Relaxed structures: BaCaHgBi2

Films of BaCaHgBi2 were cut with (010) or (110) faces. Each has the bulk's composition, and bare surfaces. Indices refer to the conventional cell of the ordered crystal (Cmc21). The in-plane lattice was held at the bulk's, and all atoms relaxed.

BaCaHgBi2 (Cmc21), relaxed in r2SCAN:
{"group": "Cmc2_1", "cell": {"a": 4.851, "b": 18.985, "c": 7.593}, "sites": [["Ba", "4a", 0, 0.1984, 0.4992], ["Bi", "4a", 0, 0.1656, 0.0175], ["Bi", "4a", 0, 0.4382, 0.0447], ["Ca", "4a", 0, 0.0155, 0.8153], ["Hg", "4a", 0, 0.4034, 0.6581]]}

The (010) surface of BaCaHgBi2 (Cmc21), 9.3 Å film, relaxed in PBEsol:
10
Lattice="7.4346 0 0 0 4.8388 0 0 0 20.4294" pbc="T T F"
Ba 0.081 2.419 6.725
Bi 3.581 2.419 7.08
Hg 2.573 0 8.34
Bi 7.028 0 8.984
Ca 5.065 2.419 9.944
Ca 1.348 2.419 10.485
Bi 3.311 0 11.445
Hg 6.29 0 12.09
Bi 7.298 2.419 13.349
Ba 3.798 2.419 13.704

The (010) surface of BaCaHgBi2 (Cmc21), 9.3 Å film, relaxed in r2SCAN:
10
Lattice="7.593 0 0 0 4.8515 0 0 0 20.4294" pbc="T T F"
Ba 0.077 2.426 6.702
Bi 3.63 2.426 6.916
Hg 2.643 0 8.222
Bi 7.253 0 9.039
Ca 5.116 2.426 9.815
Ca 1.32 2.426 10.614
Bi 3.456 0 11.39
Hg 6.439 0 12.207
Bi 7.426 2.426 13.513
Ba 3.873 2.426 13.727

The (110) surface of BaCaHgBi2 (Cmc21), 9.4 Å film, relaxed in PBEsol:
20
Lattice="7.4346 0 0 0 9.5784 0 0 0 21.7507" pbc="T T F"
Bi 3.464 0.68 6.351
Hg 5.297 7.889 6.616
Bi 3.557 3.645 7.326
Ba 7.092 4.941 7.413
Ca 5.374 1.175 8.846
Ca 1.647 1.025 8.885
Bi 7.251 7.943 9.208
Ba 3.529 7.04 9.409
Hg 3.287 3.488 10.212
Bi 7.309 3.208 10.364
Bi 3.592 0.461 11.387
Hg 7.004 0.182 11.538
Ba 7.247 6.209 12.342
Bi 3.534 5.306 12.542
Ca 1.656 2.495 12.905
Ca 5.365 2.644 12.866
Ba 3.375 8.308 14.338
Bi 7.274 0.025 14.425
Hg 1.579 5.359 15.135
Bi 7.181 2.99 15.4
